Computed properties of Ta3Nb3CP5 (R32)

Ta3Nb3CP5 was derived from TaNbN2 (P3m1; itself made from TaN by substitution) by replacing N by C, then replacing 83.3% of the C by P in an ordered pattern.

Method
VASP relaxed the cell in PBE, with PBE PAW potentials (C, P, Nb_sv, Ta_pv), a 520 eV cutoff, Gaussian smearing of 0.1 eV. A copy was also relaxed with the machine-learned potential PET-OMat-S.

Computing times, on virtual CPUs of a shared server
Method | k-points | One run
PBE (VASP) | 6×6×6 | 3.4 min on 2 CPUs
PET-OMat-S | n/a | under 1 s on 1 CPU
One run is the wall time to compute the 12-atom cell from scratch, at fixed geometry with those k-points, plus any analysis of its bands, orbitals and charges, which differs between methods.

A machine-learned potential finds that this structure, once disturbed, distorts and gains at least 26 meV per atom. The density of states is a broadened average over interpolated bands, and can be 20% or more from the value at the Fermi level itself. The formation energy's elemental references include diamond-cubic C and orthorhombic P.

Properties
Formation energy (eV/atom): PBE gives −0.434, PET-OMat-S gives −0.413
Volume per atom (Å³): PBE gives 18.47, PET-OMat-S gives 18.56
Bulk modulus (GPa): PET-OMat-S gives 145
Density of states within 0.4 eV of E_F (states/eV per atom): PBE gives 0.52

It has no band gap in PBE, and the states at the Fermi level are mainly Nb d and Ta d.

Stability
At 0 K, PET-OMat-S finds no imaginary vibration at the zone centre.

Structure
The crystal is trigonal (R32). Its primitive cell in fractional coordinates:
a, b, c = 6.436, 6.436, 6.436 Å; α, β, γ = 68.32°, 68.32°, 68.32°
P 0.1484 0.4808 0.8132
P 0.4799 0.8151 0.1475
P 0.8142 0.1466 0.4818
P 0.6414 0.3081 0.9747
P 0.9869 0.6536 0.3203
C 0.3142 0.9808 0.6475
Nb 0.3142 0.6742 0.9541
Nb 0.6208 0.9808 0.3409
Nb 0.0075 0.2875 0.6475
Ta 0.4603 0.127 0.7937
Ta 0.8142 0.4808 0.1475
Ta 0.168 0.8347 0.5013